Sn2Ge3Se3Te2 (R-3m)

The starting structure is that of GeSe (Fm-3m), with 2/5 of the Ge replaced by Sn and 2/5 of the Se replaced by Te in one ordered arrangement.

How was it computed?
r2SCAN: meta-GGA DFT (VASP), gave the structure
HSE06: hybrid DFT (VASP), at the r2SCAN geometry
PBEsol: plane-wave DFT (VASP), relaxed for itself
PET-MAD-S 1.6: machine-learned potential, relaxed for itself

Computing times, on virtual CPUs of a shared AMD EPYC server
Method | k-points | One run
r2SCAN (VASP) | 8×8×8 | 6.7 min on 16 CPUs
PBEsol (VASP) | 8×8×8 | 2.8 min on 8 CPUs
mBEEF (VASP) | 8×8×8 | 6.4 min on 8 CPUs
r2SCAN+rVV10 (VASP) | 8×8×8 | 17 min on 2 CPUs
HSE06 (VASP) | 8×8×8 | 5.7 h on 16 CPUs
PET-MAD-S 1.6 | n/a | under 1 s on 1 CPU
One run is the wall time to compute the 10-atom cell from scratch, at fixed geometry with those k-points, plus any analysis of its bands, orbitals and charges, which differs between methods. HSE06 (VASP) takes its exact exchange from every second k-point along each axis.

A machine-learned potential finds that this structure, once disturbed, distorts and gains at least 14 meV per atom. Spin-orbit coupling is left out of the properties listed below, though the crystal holds Te. The density of states is a broadened average over interpolated bands, and can be 20% or more from the value at the Fermi level itself.

Where are the atoms?
The crystal is trigonal, R-3m (No. 166, hexagonal axes), with a = 4.187 Å, c = 51.264 Å. Its sites are Ge 6c (0, 0, 0.0988), 3b (0, 0, 1/2); Se 6c (0, 0, 0.4021), 3a (0, 0, 0); Sn 6c (0, 0, 0.2988); Te 6c (0, 0, 0.2007).

What does the calculation predict?
Property | Method and value
Band gap (eV) | r2SCAN gives 0.04, HSE06 gives 0.19, PBEsol gives 0.00
Formation energy (eV/atom) | r2SCAN gives −0.184, PBEsol gives −0.256, PET-MAD-S 1.6 gives −0.192
Volume per atom (Å³) | r2SCAN gives 25.94, PBEsol gives 25.08, PET-MAD-S 1.6 gives 26.10
Bulk modulus (GPa) | PET-MAD-S 1.6 gives 51
Density of states at E_F (states/eV per atom) | PBEsol gives 0.04

The r2SCAN gap is so narrow that the bands may be crossed or inverted.

What is known of its stability?
At 0 K, PET-MAD-S 1.6 finds it unstable, with imaginary vibration at the zone centre (down to 89i cm⁻¹).